Crystal record: Li3TiAl2O6 (C2/m)

Li3TiAl2O6 was built from LiGaO2 (R-3m) by replacing 66.7% of the Ga by Al in an ordered pattern, then replacing Ga by Ti.

Structure relaxed by PBEsol in the program VASP. Relaxed separately: the machine-learned potential PET-OMat-S.

Computing times, on virtual CPUs of a shared server
Method | k-points | One run
PBEsol (VASP) | 8×8×7 | 3.1 min on 6 CPUs
PET-OMat-S | n/a | under 1 s on 1 CPU
One run is the wall time to compute the 12-atom cell from scratch, at fixed geometry with those k-points, plus any analysis of its bands, orbitals and charges, which differs between methods.

The density of states is a broadened average over interpolated bands, and can be 20% or more from the value at the Fermi level itself. The orbitals' densities at the program's own Fermi level add up to more than the PBEsol density of states. Two such values in three are over 10% too low, and some by half. PBEsol often misses the gap of magnetic compounds like this one. Bulk Li3TiAl2O6 was computed with parallel spins. At its relaxed geometry under PBEsol, one antiparallel start ends about 45 meV per magnetic atom higher, and no other order was tried.

data_Li3TiAl2O6
_symmetry_space_group_name_H-M 'C2/m'
_symmetry_Int_Tables_number 12
_cell_length_a 4.976
_cell_length_b 8.615
_cell_length_c 5.038
_cell_angle_alpha 90
_cell_angle_beta 109.25
_cell_angle_gamma 90
loop_
_atom_site_label
_atom_site_fract_x
_atom_site_fract_y
_atom_site_fract_z
Li1 0 0.3299 0
Li2 0 0 0
O1 0.2519 0.1747 0.2805
O2 0.2237 0 0.7219
Al1 0 0.1663 0.5
Ti1 0 0.5 0.5

Property | PBEsol | PET-OMat-S
Formation energy (eV/atom) | −2.724 | n/a
Spin moment per atom (μB) | 0.08 | n/a
Volume per atom (Å³) | 8.50 | 8.78
Bulk modulus (GPa) | n/a | 133
Density of states within 0.4 eV of E_F (states/eV per atom) | 0.29 | n/a

It has no band gap in PBEsol, and the states at the Fermi level are mainly Ti d.

At 0 K, PET-OMat-S finds no imaginary vibration at the zone centre.